SiGeS4 (Pbcm)

This crystal was built from SiS2 (Ibam) by making a 2 + 2 superlattice of Si and Ge (100) planes.

How was it computed?
r2SCAN+D3(BJ): meta-GGA DFT (our DFT code), gave the structure
HSE06@PBE: hybrid DFT (GPAW), at the r2SCAN+D3(BJ) geometry
PBE+D3(BJ): plane-wave DFT (our DFT code), relaxed for itself

Computing times, on virtual CPUs of a shared Intel Xeon (Granite Rapids) server
Method | k-points | One run
r2SCAN+D3(BJ) (our DFT code) | 4×2×2 | 3.6 min on 1 CPU
r2SCAN+D3(BJ) (VASP) | 4×2×2 | not given
PBE+D3(BJ) (our DFT code) | 4×2×2 | 2 min on 1 CPU
r2SCAN+rVV10 (VASP) | 4×2×2 | not given
HSE06@PBE (GPAW) | 2×1×1 | not given
One run is the wall time to compute the 24-atom cell from scratch, at fixed geometry with those k-points, plus any analysis of its bands, orbitals and charges, which differs between methods.

The formation energy's elemental references include the S8 molecule. In r2SCAN+D3(BJ), the valence edge lies off the points of symmetry and was only roughly located, which at times puts the hole mass 10% or more off.

What does the calculation predict?
Property | Method and value
Band gap (eV) | r2SCAN+D3(BJ) gives 2.46, HSE06@PBE gives 3.24, PBE+D3(BJ) gives 1.93
Formation energy (eV/atom) | r2SCAN+D3(BJ) gives −0.626, PBE+D3(BJ) gives −0.556
Volume per atom (Å³) | r2SCAN+D3(BJ) gives 25.07, PBE+D3(BJ) gives 24.62
Harmonic-mean electron mass (m_e) | r2SCAN+D3(BJ) gives 0.881, PBE+D3(BJ) gives 0.820
Harmonic-mean hole mass (m_e) | r2SCAN+D3(BJ) gives 1.65, PBE+D3(BJ) gives 1.59

In r2SCAN+D3(BJ) the gap is nearly direct in this ordered cell; the valence edge is mainly S p; the conduction edge is mainly S p and Ge s.

What is known of its stability?
At 0 K, PBE+D3(BJ) finds a vibration that is very soft or unstable.

Where are the atoms?
Orthorhombic, Pbcm (No. 57), with a = 11.430 Å, b = 9.263 Å, c = 5.682 Å
Ge 4c (0.3746, 1/4, 0)
Si 4c (0.1244, 3/4, 0)
S 4d (0.4829, 0.376, 1/4), 4d (0.0221, 0.869, 1/4), 4d (0.2266, 0.631, 1/4), 4d (0.2662, 0.124, 1/4)